Relaxed structures from a DFT study of Ag on Si's site in GeSi (F-43m)

They can include metastable forms and reference structures, such as a clean host or a free molecule. Learned potentials proposed many of the starting structures, and made any amorphous part.

A periodic cell (AgGe27Si26, charge -2, atomic moments summing to 0.6 μB), relaxed in DD-RSH-CAM:
54
Lattice="-8.3202 0 8.3202 0 8.3202 8.3202 -8.3202 8.3202 0" pbc="T T T"
Ge -8.323 5.555 2.778
Ge -5.56 8.31 2.771
Si -6.886 6.935 4.149
Si -9.687 9.724 4.145
Si -4.165 4.17 4.161
Ge -5.572 5.546 5.539
Ge -8.31 8.301 5.528
Ge -8.326 2.748 5.582
Ge -11.101 11.078 5.551
Ge -8.308 13.865 5.557
Si -6.918 4.168 6.931
Si -9.711 6.936 6.934
Si -4.15 6.929 6.918
Si -6.932 9.706 6.924
Si -9.71 12.486 6.937
Si -12.508 9.72 6.96
Ge -11.059 2.747 8.316
Ge -5.545 2.844 8.316
Ge -8.325 5.531 8.32
Ge -13.864 5.556 8.32
Ge -11.118 8.301 8.334
Ge -5.541 8.309 8.316
Ge -8.322 11.082 8.323
Ge -11.091 13.863 8.34
Ge -8.319 16.616 8.313
Si -9.716 4.17 9.727
Si -6.934 6.929 9.709
Ag -15.282 9.719 9.715
Si -9.721 9.704 9.712
Si -4.148 9.704 9.707
Si -12.479 12.489 9.696
Si -6.935 12.488 9.707
Si -9.697 15.248 9.657
Si -12.498 6.937 9.76
Ge -8.337 2.861 11.122
Ge -11.108 5.549 11.075
Ge -8.328 8.307 11.102
Ge -11.127 11.07 11.105
Ge -5.549 11.083 11.094
Ge -13.862 13.857 11.103
Ge -11.067 16.623 11.083
Si -9.727 6.931 12.496
Si -12.504 9.636 12.461
Si -6.936 9.703 12.493
Si -15.267 12.496 12.496
Si -9.699 12.456 12.477
Si -12.472 15.259 12.487
Ge -13.859 11.07 13.839
Ge -11.099 8.353 13.867
Ge -11.093 13.839 13.87
Ge -13.879 16.62 13.891
Si -9.687 9.635 15.273
Si -12.485 12.457 15.265
Si -15.303 15.246 15.261

A periodic cell (AgGe27Si26, charge -3), relaxed in DD-RSH-CAM:
54
Lattice="-8.3202 0 8.3202 0 8.3202 8.3202 -8.3202 8.3202 0" pbc="T T T"
Ge -2.738 2.746 0.014
Ge -8.312 8.302 0.01
Ge -5.55 2.77 2.78
Ge -0.069 2.782 2.846
Ge -8.332 5.564 2.785
Ge -11.075 8.3 2.782
Ge -5.567 8.32 2.754
Si -6.881 6.952 4.146
Si -4.165 4.187 4.167
Si -9.749 9.752 4.202
Ge -5.597 5.545 5.542
Ge -8.329 8.3 5.526
Ge -5.557 11.07 5.512
Ge -8.314 2.75 5.593
Ge -13.867 8.297 5.571
Ge -11.125 11.074 5.574
Si -9.697 6.911 6.947
Si -4.152 6.925 6.916
Si -12.498 9.744 6.948
Si -6.943 9.701 6.925
Si -9.717 12.502 6.936
Si -6.873 4.133 6.959
Ge -8.312 5.487 8.334
Ge -13.865 5.56 8.318
Ge -11.118 8.298 8.318
Ge -5.548 8.302 8.317
Ge -13.879 11.054 8.335
Ge -8.328 11.089 8.321
Ge -11.097 13.863 8.361
Si -12.504 12.459 9.65
Si -6.941 6.919 9.712
Si -9.723 9.701 9.707
Si -4.156 9.699 9.715
Si -6.941 12.497 9.711
Si -9.702 15.262 9.654
Si -9.705 4.147 9.767
Si -12.497 6.95 9.76
Ag -15.322 9.731 9.758
Ge -11.109 5.551 11.056
Ge -8.333 8.303 11.104
Ge -11.134 11.075 11.091
Ge -13.881 13.811 11.086
Si -9.733 6.927 12.501
Si -12.511 9.64 12.454
Si -6.934 9.7 12.495
Si -9.701 12.449 12.481
Si -15.313 12.469 12.48
Si -12.493 15.231 12.473
Ge -11.102 8.361 13.869
Ge -11.098 13.834 13.874
Ge -16.61 13.868 13.879
Si -9.684 9.637 15.283
Si -12.491 12.446 15.268
Si -15.307 15.264 15.264

A periodic cell (AgGe27Si26, charge -1, atomic moments summing to 1.2 μB), relaxed in DD-RSH-CAM:
54
Lattice="-8.3202 0 8.3202 0 8.3202 8.3202 -8.3202 8.3202 0" pbc="T T T"
Ge -0.063 2.828 2.831
Ge -8.307 5.578 2.775
Si -4.16 4.174 4.156
Si -6.883 6.954 4.154
Si -9.711 9.692 4.172
Ge -2.771 2.776 5.546
Ge -5.559 5.55 5.54
Ge -8.304 8.301 5.546
Si -6.923 4.162 6.921
Si -9.699 6.926 6.939
Si -4.155 6.932 6.927
Si -12.466 9.693 6.924
Si -6.93 9.71 6.933
Si -9.7 12.491 6.936
Ge -5.489 2.83 8.249
Ge -8.314 5.522 8.323
Ge -13.865 5.579 8.328
Ge -11.093 8.302 8.334
Ge -5.544 8.311 8.32
Ge -8.313 11.094 8.324
Ge -11.085 13.872 8.33
Si -9.714 4.159 9.712
Si -6.931 6.925 9.707
Ag -15.252 9.704 9.701
Si -9.705 9.711 9.708
Si -4.157 9.711 9.704
Si -12.47 12.473 9.703
Si -6.931 12.504 9.706
Si -9.694 15.273 9.678
Si -12.487 6.956 9.753
Ge -11.098 5.552 11.077
Ge -13.823 8.338 11.141
Ge -8.318 8.311 11.093
Ge -11.096 11.079 11.106
Ge -5.548 11.095 11.088
Ge -13.866 13.843 11.091
Ge -11.09 16.627 11.085
Si -9.71 6.932 12.483
Si -12.466 9.675 12.493
Si -6.932 9.712 12.479
Si -15.254 12.473 12.488
Si -9.693 12.489 12.468
Si -12.481 15.246 12.476
Ge -11.093 8.325 13.865
Ge -13.852 11.079 13.862
Ge -8.324 11.086 13.87
Ge -16.625 13.87 13.87
Ge -11.09 13.854 13.868
Ge -13.871 16.628 13.865
Si -9.724 9.689 15.231
Si -12.49 12.489 15.264
Si -15.281 15.272 15.259
Ge -8.376 8.334 16.575
Ge -11.086 11.085 16.631

A periodic cell (AgGe27Si26, charge +1, atomic moments summing to 1.1 μB), relaxed in DD-RSH-CAM:
54
Lattice="-8.3202 0 8.3202 0 8.3202 8.3202 -8.3202 8.3202 0" pbc="T T T"
Ge -2.782 5.558 2.785
Ge -0.071 2.921 2.856
Ge -5.47 8.245 2.857
Si -4.171 4.159 4.145
Si -6.953 6.92 4.163
Si -9.693 9.668 4.152
Ge -2.772 2.802 5.545
Ge -5.535 5.56 5.532
Ge -0.011 5.558 5.556
Ge -8.307 8.316 5.561
Ge -5.535 11.078 5.555
Si -6.964 4.188 6.901
Si -9.713 6.938 6.924
Si -4.157 6.943 6.926
Si -12.487 9.666 6.942
Si -6.925 9.709 6.94
Si -9.692 12.477 6.946
Ge -5.467 2.921 8.236
Ge -0.072 8.244 8.233
Ge -8.321 5.568 8.315
Ge -2.763 5.557 8.304
Ge -11.08 8.314 8.33
Ge -5.543 8.314 8.32
Ge -8.315 11.079 8.327
Ge -2.771 11.077 8.312
Ge -5.543 13.848 8.323
Si -9.729 4.185 9.673
Si -12.476 6.922 9.69
Si -6.931 6.941 9.706
Ag -15.254 9.716 9.702
Si -9.704 9.707 9.714
Si -4.158 9.707 9.699
Si -12.453 12.504 9.743
Si -6.931 12.472 9.705
Si -9.708 15.239 9.723
Ge -5.539 5.571 11.099
Ge -8.319 8.314 11.094
Ge -2.779 8.315 11.083
Ge -11.086 11.079 11.104
Ge -5.547 11.079 11.085
Ge -8.316 13.848 11.089
Si -9.71 6.943 12.483
Si -12.469 9.701 12.491
Si -6.936 9.709 12.473
Si -15.214 12.507 12.511
Si -9.705 12.479 12.482
Si -12.468 15.26 12.49
Ge -11.093 8.327 13.866
Ge -5.556 8.315 13.854
Ge -8.322 11.078 13.859
Ge -11.091 13.858 13.867
Si -9.713 9.701 15.239
Si -15.23 15.234 15.247
Si -12.473 12.477 15.253
